Relaxed structures: B2NP

A uniaxial stress strained B2NP along [010]. Positive strain is tensile. Indices refer to the conventional cell of the ordered crystal (Cm). The atoms and the rest of the lattice relaxed, so that the only stress is the imposed one.

B2NP (Cm), relaxed in PBE+D3 (VASP):
{"group": "Cm", "cell": {"a": 5.77, "b": 2.755, "c": 4.968, "beta": 101.65}, "sites": [["B", "2a", 0.0059, 0.5, 0.4611], ["B", "2a", 0.4288, 0.5, 0.0147], ["N", "2a", 0.4844, 0.5, 0.3318], ["P", "2a", 0.0836, 0.5, 0.8599]]}

B2NP (Cm), relaxed in LDA (SIESTA):
{"group": "Cm", "cell": {"a": 5.732, "b": 2.742, "c": 4.952, "beta": 101.23}, "sites": [["B", "2a", 0.0061, 0.5, 0.4603], ["B", "2a", 0.4277, 0.5, 0.0163], ["N", "2a", 0.4838, 0.5, 0.3315], ["P", "2a", 0.085, 0.5, 0.8595]]}

B2NP (Cm), -1.5% uniaxial strain along [010], relaxed in r2SCAN+D3(BJ) (VASP):
{"group": "Cm", "cell": {"a": 5.755, "b": 2.717, "c": 4.958, "beta": 101.51}, "sites": [["B", "2a", 0.0061, 0.5, 0.4616], ["B", "2a", 0.4285, 0.5, 0.0142], ["N", "2a", 0.484, 0.5, 0.3315], ["P", "2a", 0.0841, 0.5, 0.8602]]}

B2NP (Cm), -1.5% uniaxial strain along [010], relaxed in PBE+D3(BJ) (Quantum ESPRESSO):
{"group": "Cm", "cell": {"a": 5.751, "b": 2.706, "c": 4.963, "beta": 101.46}, "sites": [["B", "2a", 0.0064, 0.5, 0.4612], ["B", "2a", 0.4271, 0.5, 0.0162], ["N", "2a", 0.4837, 0.5, 0.3313], ["P", "2a", 0.0855, 0.5, 0.8589]]}

B2NP (Cm), -1.5% uniaxial strain along [010], relaxed in PBE+D3 (VASP):
{"group": "Cm", "cell": {"a": 5.787, "b": 2.714, "c": 4.977, "beta": 101.54}, "sites": [["B", "2a", 0.0064, 0.5, 0.4613], ["B", "2a", 0.4273, 0.5, 0.016], ["N", "2a", 0.4839, 0.5, 0.3312], ["P", "2a", 0.0852, 0.5, 0.8591]]}

B2NP (Cm), -1.5% uniaxial strain along [010], relaxed in LDA (SIESTA):
{"group": "Cm", "cell": {"a": 5.75, "b": 2.702, "c": 4.959, "beta": 100.98}, "sites": [["B", "2a", 0.0065, 0.5, 0.4607], ["B", "2a", 0.4266, 0.5, 0.0174], ["N", "2a", 0.4828, 0.5, 0.3308], ["P", "2a", 0.0868, 0.5, 0.8587]]}

B2NP (Cm), -0.75% uniaxial strain along [010], relaxed in r2SCAN+D3(BJ) (VASP):
{"group": "Cm", "cell": {"a": 5.747, "b": 2.737, "c": 4.955, "beta": 101.59}, "sites": [["B", "2a", 0.0059, 0.5, 0.4615], ["B", "2a", 0.429, 0.5, 0.0139], ["N", "2a", 0.4844, 0.5, 0.3318], ["P", "2a", 0.0834, 0.5, 0.8604]]}

B2NP (Cm), -0.75% uniaxial strain along [010], relaxed in PBE+D3(BJ) (Quantum ESPRESSO):
{"group": "Cm", "cell": {"a": 5.742, "b": 2.726, "c": 4.959, "beta": 101.55}, "sites": [["B", "2a", 0.0062, 0.5, 0.4611], ["B", "2a", 0.4278, 0.5, 0.0155], ["N", "2a", 0.4841, 0.5, 0.3316], ["P", "2a", 0.0846, 0.5, 0.8593]]}

B2NP (Cm), -0.75% uniaxial strain along [010], relaxed in PBE+D3 (VASP):
{"group": "Cm", "cell": {"a": 5.778, "b": 2.735, "c": 4.973, "beta": 101.61}, "sites": [["B", "2a", 0.0061, 0.5, 0.4612], ["B", "2a", 0.428, 0.5, 0.0153], ["N", "2a", 0.4842, 0.5, 0.3316], ["P", "2a", 0.0843, 0.5, 0.8595]]}

B2NP (Cm), -0.75% uniaxial strain along [010], relaxed in LDA (SIESTA):
{"group": "Cm", "cell": {"a": 5.742, "b": 2.722, "c": 4.956, "beta": 101.13}, "sites": [["B", "2a", 0.0063, 0.5, 0.4605], ["B", "2a", 0.4271, 0.5, 0.0169], ["N", "2a", 0.4834, 0.5, 0.3311], ["P", "2a", 0.0859, 0.5, 0.8591]]}

B2NP (Cm), +0.75% uniaxial strain along [010], relaxed in r2SCAN+D3(BJ) (VASP):
{"group": "Cm", "cell": {"a": 5.733, "b": 2.779, "c": 4.948, "beta": 101.77}, "sites": [["B", "2a", 0.0054, 0.5, 0.4614], ["B", "2a", 0.4302, 0.5, 0.013], ["N", "2a", 0.4852, 0.5, 0.3323], ["P", "2a", 0.082, 0.5, 0.8609]]}

B2NP (Cm), +0.75% uniaxial strain along [010], relaxed in PBE+D3(BJ) (Quantum ESPRESSO):
{"group": "Cm", "cell": {"a": 5.726, "b": 2.767, "c": 4.95, "beta": 101.65}, "sites": [["B", "2a", 0.0057, 0.5, 0.461], ["B", "2a", 0.4292, 0.5, 0.0144], ["N", "2a", 0.4846, 0.5, 0.3322], ["P", "2a", 0.0832, 0.5, 0.86]]}

B2NP (Cm), +0.75% uniaxial strain along [010], relaxed in PBE+D3 (VASP):
{"group": "Cm", "cell": {"a": 5.763, "b": 2.776, "c": 4.963, "beta": 101.69}, "sites": [["B", "2a", 0.0057, 0.5, 0.4611], ["B", "2a", 0.4294, 0.5, 0.0142], ["N", "2a", 0.4846, 0.5, 0.3321], ["P", "2a", 0.083, 0.5, 0.8602]]}

B2NP (Cm), +0.75% uniaxial strain along [010], relaxed in LDA (SIESTA):
{"group": "Cm", "cell": {"a": 5.724, "b": 2.763, "c": 4.946, "beta": 101.26}, "sites": [["B", "2a", 0.0058, 0.5, 0.4602], ["B", "2a", 0.4286, 0.5, 0.0157], ["N", "2a", 0.4838, 0.5, 0.3318], ["P", "2a", 0.0844, 0.5, 0.8599]]}

B2NP (Cm), +1.5% uniaxial strain along [010], relaxed in r2SCAN+D3(BJ) (VASP):
{"group": "Cm", "cell": {"a": 5.727, "b": 2.799, "c": 4.944, "beta": 101.83}, "sites": [["B", "2a", 0.0052, 0.5, 0.4613], ["B", "2a", 0.4307, 0.5, 0.0127], ["N", "2a", 0.4854, 0.5, 0.3325], ["P", "2a", 0.0814, 0.5, 0.861]]}

B2NP (Cm), +1.5% uniaxial strain along [010], relaxed in PBE+D3(BJ) (Quantum ESPRESSO):
{"group": "Cm", "cell": {"a": 5.719, "b": 2.788, "c": 4.946, "beta": 101.72}, "sites": [["B", "2a", 0.0055, 0.5, 0.4608], ["B", "2a", 0.4297, 0.5, 0.0141], ["N", "2a", 0.4849, 0.5, 0.3324], ["P", "2a", 0.0826, 0.5, 0.8602]]}

B2NP (Cm), +1.5% uniaxial strain along [010], relaxed in PBE+D3 (VASP):
{"group": "Cm", "cell": {"a": 5.756, "b": 2.797, "c": 4.959, "beta": 101.75}, "sites": [["B", "2a", 0.0054, 0.5, 0.461], ["B", "2a", 0.4299, 0.5, 0.0139], ["N", "2a", 0.4849, 0.5, 0.3324], ["P", "2a", 0.0824, 0.5, 0.8604]]}

B2NP (Cm), +1.5% uniaxial strain along [010], relaxed in LDA (SIESTA):
{"group": "Cm", "cell": {"a": 5.716, "b": 2.784, "c": 4.942, "beta": 101.35}, "sites": [["B", "2a", 0.0055, 0.5, 0.4601], ["B", "2a", 0.4293, 0.5, 0.0152], ["N", "2a", 0.4842, 0.5, 0.3321], ["P", "2a", 0.0836, 0.5, 0.8602]]}

B2NP (Cm), +1.5% uniaxial strain along [010], other dimensions held, relaxed in r2SCAN+D3(BJ) (VASP):
{"group": "Cm", "cell": {"a": 5.74, "b": 2.799, "c": 4.951, "beta": 101.66}, "sites": [["B", "2a", 0.0053, 0.5, 0.4613], ["B", "2a", 0.4307, 0.5, 0.0128], ["N", "2a", 0.4851, 0.5, 0.3324], ["P", "2a", 0.0816, 0.5, 0.861]]}

B2NP (Cm), +1.5% uniaxial strain along [010], other dimensions held, relaxed in PBE+D3(BJ) (Quantum ESPRESSO):
{"group": "Cm", "cell": {"a": 5.734, "b": 2.788, "c": 4.954, "beta": 101.62}, "sites": [["B", "2a", 0.0056, 0.5, 0.4608], ["B", "2a", 0.4296, 0.5, 0.0142], ["N", "2a", 0.4847, 0.5, 0.3323], ["P", "2a", 0.0828, 0.5, 0.8602]]}

B2NP (Cm), +1.5% uniaxial strain along [010], other dimensions held, relaxed in PBE+D3 (VASP):
{"group": "Cm", "cell": {"a": 5.77, "b": 2.797, "c": 4.967, "beta": 101.65}, "sites": [["B", "2a", 0.0055, 0.5, 0.4609], ["B", "2a", 0.4299, 0.5, 0.014], ["N", "2a", 0.4847, 0.5, 0.3322], ["P", "2a", 0.0826, 0.5, 0.8604]]}

B2NP (Cm), +1.5% uniaxial strain along [010], other dimensions held, relaxed in LDA (SIESTA):
{"group": "Cm", "cell": {"a": 5.732, "b": 2.784, "c": 4.952, "beta": 101.23}, "sites": [["B", "2a", 0.0057, 0.5, 0.46], ["B", "2a", 0.4292, 0.5, 0.0154], ["N", "2a", 0.4839, 0.5, 0.3319], ["P", "2a", 0.0839, 0.5, 0.8602]]}
